Computed properties of Sc6Ru3Pd2 (Immm)

Sc6Ru3Pd2 was modelled from Sc6Ir5 (Immm) by replacing 60% of the Ir by Ru in an ordered pattern, then replacing Ir by Pd.

r2SCAN: meta-GGA DFT, gave the structure
HSE06: hybrid DFT, relaxed for itself
PBEsol: plane-wave DFT, relaxed for itself
SevenNet-l3i5: machine-learned potential, relaxed for itself

Computing times, on virtual CPUs of a shared AMD EPYC server
Method | k-points | One run
r2SCAN | 7×7×7 | 1.7 min on 1 CPU
PBEsol | 7×7×7 | 67 s on 1 CPU
r2SCAN (second run) | 7×7×7 | 56 s on 1 CPU
HSE06 | 7×7×7 | 44 s on 12 CPUs
SevenNet-l3i5 | n/a | under 1 s on 1 CPU
One run is the wall time to compute the 11-atom cell from scratch, at fixed geometry with those k-points, plus any analysis of its bands, orbitals and charges, which differs between methods.

HSE06 tends to make a metal's bands too wide and its moments too large, so a GGA is often nearer to measurement. The density of states is a broadened average over interpolated bands, and can be 20% or more from the value at the Fermi level itself.

Property | r2SCAN | HSE06 | PBEsol | SevenNet-l3i5
Formation energy (eV/atom) | −0.684 | −0.784 | −0.624 | −0.659
Volume per atom (Å³) | 18.02 | 17.99 | 17.56 | 18.69
Bulk modulus (GPa) | 121 | 123 | 125 | 105
Density of states within 0.4 eV of E_F (states/eV per atom) | 0.49 | 0.41 | 0.51 | n/a
Shear modulus (GPa) | 43 | 44 | 45 | 23
Debye temperature from elasticity (K) | 328 | 331 | 334 | 243
Highest phonon at Γ (cm⁻¹) | n/a | 291 | 287 | 251

It has no band gap in r2SCAN. It has none in HSE06 either.

At 0 K, PBEsol finds no imaginary vibration at the zone centre, though SevenNet-l3i5 finds a vibration that is very soft or unstable.

{"space_group": "Immm (No. 71)", "abc_angstrom": [4.574, 6.35, 13.646], "angles": [90, 90, 90], "sites": [["Sc", "4g", 0, 0.2595, 0], ["Sc", "8l", 0, 0.2445, 0.3373], ["Ru", "2b", 0.5, 0, 0], ["Pd", "4i", 0, 0, 0.1647], ["Ru", "4j", 0, 0.5, 0.1714]]}